Relaxed structures: Al2PAs

In Al2PAs, every Al atom was replaced by Ga or In. Each began in the structure of Al2PAs, and the atoms and the lattice relaxed within its symmetry.

Al2PAs (R-3m), relaxed in r2SCAN+D4 (VASP):
{"group": "R-3m", "cell": {"a": 3.604, "c": 18.009}, "sites": [["Al", "6c", 0, 0, 0.2456], ["As", "3a", 0, 0, 0], ["P", "3b", 0, 0, 0.5]]}

Al2PAs (R-3m), relaxed in vdW-DF (SIESTA):
{"group": "R-3m", "cell": {"a": 3.717, "c": 18.657}, "sites": [["Al", "6c", 0, 0, 0.2445], ["As", "3a", 0, 0, 0], ["P", "3b", 0, 0, 0.5]]}

Ga2PAs (R-3m), relaxed in vdW-DF (SIESTA):
{"group": "R-3m", "cell": {"a": 3.818, "c": 19.297}, "sites": [["As", "3a", 0, 0, 0], ["Ga", "6c", 0, 0, 0.2431], ["P", "3b", 0, 0, 0.5]]}

In2PAs (R-3m), relaxed in r2SCAN+D4 (VASP):
{"group": "R-3m", "cell": {"a": 3.92, "c": 19.481}, "sites": [["As", "3a", 0, 0, 0], ["In", "6c", 0, 0, 0.2464], ["P", "3b", 0, 0, 0.5]]}

In2PAs (R-3m), relaxed in vdW-DF (SIESTA):
{"group": "R-3m", "cell": {"a": 4.092, "c": 20.287}, "sites": [["As", "3a", 0, 0, 0], ["In", "6c", 0, 0, 0.2458], ["P", "3b", 0, 0, 0.5]]}

Ga2PAs (R-3m), held on the lattice of Al2PAs, relaxed in vdW-DF (SIESTA):
{"group": "R-3m", "cell": {"a": 3.717, "c": 18.658}, "sites": [["As", "3a", 0, 0, 0], ["Ga", "6c", 0, 0, 0.2438], ["P", "3b", 0, 0, 0.5]]}
